Relaxed structures: MgCd6Te7

One point defect at a time was put into MgCd6Te7: Mg interstitial; Li interstitial. The perfect cell has 28 atoms. Its lattice was held, and the atoms relaxed.

MgCd6Te7 (Imm2), relaxed in r2SCAN:
{"group": "Imm2", "cell": {"a": 4.633, "b": 32.393, "c": 6.536}, "sites": [["Cd", "4d", 0, 0.1423, 0.9994], ["Cd", "4d", 0, 0.2858, 0.0001], ["Cd", "4d", 0, 0.4292, 0.0001], ["Mg", "2a", 0, 0, 0.0018], ["Te", "2b", 0, 0.5, 0.7426], ["Te", "4d", 0, 0.0702, 0.7519], ["Te", "4d", 0, 0.2141, 0.7507], ["Te", "4d", 0, 0.3575, 0.7505]]}

MgCd6Te7 (Imm2), relaxed in PBEsol:
{"group": "Imm2", "cell": {"a": 4.594, "b": 32.079, "c": 6.47}, "sites": [["Cd", "4d", 0, 0.0711, 0.0002], ["Cd", "4d", 0, 0.2142, 0.0003], ["Cd", "4d", 0, 0.3575, 0.9997], ["Mg", "2b", 0, 0.5, 0.0019], ["Te", "2a", 0, 0, 0.7456], ["Te", "4d", 0, 0.1427, 0.75], ["Te", "4d", 0, 0.2858, 0.7502], ["Te", "4d", 0, 0.4293, 0.7509]]}

A neutral Mg interstitial in MgCd6Te7 (Imm2), 28-atom cell, relaxed in r2SCAN:
29
Lattice="-4.6333 0 -6.5358 -4.6333 0 6.5358 2.3167 16.1966 -3.2679" pbc="T T T"
Cd -4.61 11.684 -6.503
Mg -0.019 16.13 -6.502
Mg -4.581 16.173 -6.467
Cd -4.568 1.877 -6.415
Cd -4.576 7.352 -6.416
Te -2.314 11.64 -4.862
Te -2.324 6.959 -4.766
Mg -5.483 4.609 -4.568
Cd -2.341 9.315 -3.266
Cd -6.883 9.295 -3.19
Cd -6.926 13.813 -3.231
Cd -2.314 13.937 -3.211
Cd -2.062 4.598 -2.851
Te -4.69 4.616 -1.779
Te 0.012 9.441 -1.681
Te -4.619 0.02 -1.621
Te -4.606 9.241 -1.558
Te -4.63 13.867 -1.586
Te 0.026 13.964 -1.617
Te 0.011 4.612 -0.802
Cd -4.717 2.363 -0.005
Cd -4.716 6.864 -0.002
Cd -4.632 11.561 0.053
Te -2.299 16.023 1.532
Te -2.291 11.546 1.644
Te -2.332 2.188 1.66
Te -2.334 7.03 1.657
Te -6.949 2.231 1.778
Cd -4.164 4.615 2.483

A neutral Mg interstitial in MgCd6Te7 (Imm2), 28-atom cell, relaxed in PBEsol:
29
Lattice="-4.5936 0 -6.4698 -4.5936 0 6.4698 2.2968 16.0396 -3.2349" pbc="T T T"
Cd -4.549 1.871 -6.382
Cd -4.556 7.265 -6.384
Cd -4.561 11.554 -6.444
Mg -4.507 16.021 -6.403
Mg -0.046 16.008 -6.429
Te -2.302 11.504 -4.795
Te -2.341 6.842 -4.7
Mg -5.298 4.57 -4.57
Cd -6.796 9.198 -3.166
Cd -2.346 9.193 -3.212
Cd -6.861 13.678 -3.207
Cd -2.299 13.784 -3.162
Cd -2.109 4.568 -2.776
Te -4.712 4.577 -1.735
Te 0.021 9.344 -1.692
Te -4.6 13.735 -1.559
Te 0.035 13.815 -1.606
Te -4.579 0.042 -1.537
Te -4.574 9.132 -1.502
Te 0.066 4.568 -0.934
Cd -4.671 2.38 0.048
Cd -4.671 6.773 0.049
Cd -4.599 11.451 0.069
Te -2.273 15.863 1.5
Te -2.289 2.2 1.647
Te -2.292 6.942 1.647
Te -2.263 11.428 1.62
Te -6.93 2.287 1.774
Cd -4.16 4.573 2.374

A neutral Li interstitial in MgCd6Te7 (Imm2), 28-atom cell, relaxed in r2SCAN:
29
Lattice="-4.6333 0 -6.5358 -4.6333 0 6.5358 2.3167 16.1966 -3.2679" pbc="T T T"
Cd -4.603 2.189 -6.538
Cd -4.614 7.026 -6.523
Mg -4.627 16.15 -6.541
Te -2.314 16.161 -4.997
Te -2.319 6.936 -4.886
Te -2.318 11.576 -4.934
Cd -2.319 4.602 -3.303
Cd -2.319 9.281 -3.292
Cd -2.324 13.878 -3.293
Cd -6.952 9.347 -3.236
Cd -6.948 4.625 -3.15
Te -4.622 9.289 -1.652
Te -0.012 9.29 -1.653
Te -4.636 13.925 -1.661
Te 0.003 13.934 -1.674
Te -0.051 4.61 -1.556
Te -4.579 4.612 -1.549
Cd -4.671 2.188 0.003
Cd -4.659 7.028 0.018
Cd -4.64 11.614 -0.026
Cd 0.006 11.621 -0.034
Mg -4.632 16.164 -0.014
Li -2.315 4.604 0.125
Te -2.311 16.162 1.534
Te -2.313 11.582 1.589
Te -6.954 2.255 1.659
Te -2.316 2.279 1.666
Te -2.316 6.951 1.671
Cd -2.312 13.88 3.236

A neutral Li interstitial in MgCd6Te7 (Imm2), 28-atom cell, relaxed in PBEsol:
29
Lattice="-4.5936 0 -6.4698 -4.5936 0 6.4698 2.2968 16.0396 -3.2349" pbc="T T T"
Cd -4.56 2.195 -6.471
Cd -4.568 6.934 -6.461
Mg -4.588 15.981 -6.46
Te -2.299 11.462 -4.879
Te -2.292 16.008 -4.916
Te -2.298 6.875 -4.836
Cd -2.297 4.57 -3.26
Cd -2.298 9.193 -3.251
Cd -6.889 4.59 -3.184
Cd -6.893 9.264 -3.186
Cd -2.305 13.738 -3.247
Te 0.002 13.776 -1.653
Te -4.569 4.571 -1.565
Te -0.02 4.568 -1.571
Te -4.58 9.189 -1.627
Te -0.015 9.187 -1.627
Te -4.597 13.77 -1.639
Cd -4.634 2.195 0.002
Cd -4.622 6.938 0.013
Cd -4.6 11.487 -0.013
Cd 0.006 11.493 -0.023
Mg -4.592 16.008 -0.009
Li -2.296 4.566 0.085
Te -2.294 16.011 1.548
Te -6.894 2.253 1.643
Te -2.297 2.258 1.638
Te -2.295 6.908 1.641
Te -2.293 11.468 1.578
Cd -2.292 13.741 3.214
